BaNbO2S (P4/mmm)

BaNbO2S was built from SrVO2S (P4/mmm; itself made from SrVO3 by substitution) by replacing V by Nb, then replacing Sr by Ba.

We optimised the atoms and lattice with plane-wave LDA in VASP, keeping the symmetry. For comparison we relaxed it with the machine-learned potential MACE-MPA-0 and LAK (VASP).

Computing times, on virtual CPUs of a shared server
Method | k-points | One run
LDA (VASP) | 10×10×8 | 88 s on 1 CPU
LAK (VASP) | 10×10×8 | 4.3 min on 2 CPUs
MACE-MPA-0 | n/a | under 1 s on 1 CPU
One run is the wall time to compute the 5-atom cell from scratch, at fixed geometry with those k-points, plus any analysis of its bands, orbitals and charges, which differs between methods.

A machine-learned potential finds that this structure, once disturbed, distorts and gains at least 21 meV per atom. The density of states is a broadened average over interpolated bands, and can be 20% or more from the value at the Fermi level itself. The formation energy's elemental references include the S8 molecule. The k-mesh alone can make changes of about 3% in the density of states, so its trend here is hardly resolved.

The crystal is tetragonal, P4/mmm (No. 123), with a = 4.120 Å, c = 4.806 Å. Its sites are O 2e (0, 1/2, 1/2); S 1c (1/2, 1/2, 0); Nb 1d (1/2, 1/2, 1/2); Ba 1a (0, 0, 0).

Property | Method and value
Formation energy (eV/atom) | LDA gives −2.556, MACE-MPA-0 gives −2.288, LAK gives −2.433
Volume per atom (Å³) | LDA gives 16.32, MACE-MPA-0 gives 17.42, LAK gives 17.91
Bulk modulus (GPa) | LDA gives 147, MACE-MPA-0 gives 115
Density of states at E_F (states/eV per atom) | LDA gives 0.26, LAK gives 0.31
Shear modulus (GPa) | LDA gives 73, MACE-MPA-0 gives 54
Debye temperature from elasticity (K) | LDA gives 458, MACE-MPA-0 gives 399
Highest phonon at Γ (cm⁻¹) | MACE-MPA-0 gives 349

It has no band gap in LDA, and the states at the Fermi level are mainly Nb d.

At 0 K, local-orbital PBE in the program CP2K finds it unstable, with imaginary vibration at the zone centre (down to 65i cm⁻¹).